Relaxed structures: TeCrO6

Sheets with different numbers of (001) layers were taken from layered TeCrO6, stacked as in the bulk. Indices refer to the conventional cell of the ordered crystal (Pm). Each sheet stands free in vacuum, and its atoms and in-plane lattice relaxed.

A sheet of TeCrO6 (Pm), 1 layer, unstable to distortion according to a learned potential, relaxed in PBE+D3(BJ):
8
Lattice="6.1281 0 0 0 3.8584 0 0 0 17.2039" pbc="T T F"
O 0 1.652 6.479
O 3.064 3.429 8.106
Te 0 1.629 8.264
O 0 3.57 8.68
O 1.566 1.59 9.414
O 4.563 1.59 9.414
Cr 3.064 2.536 9.406
O 3.064 3.448 10.689

A sheet of TeCrO6 (Pm), 2 layers, relaxed in PBE+D3(BJ) (doubtful):
16
Lattice="6.1196 0 0 0 3.8645 0 0 0 22.0775" pbc="T T F"
O 0 1.654 6.454
O 3.06 3.447 8.096
Te 0 1.632 8.238
O 0 3.576 8.616
O 1.571 1.589 9.38
O 4.549 1.589 9.38
Cr 3.06 2.541 9.385
O 3.06 3.436 10.686
O 0 3.55 11.372
O 3.06 1.48 13.029
Te 0 3.528 13.159
O 0 1.607 13.551
Cr 3.06 0.57 14.314
O 1.559 3.489 14.315
O 4.561 3.489 14.315
O 3.06 1.47 15.606
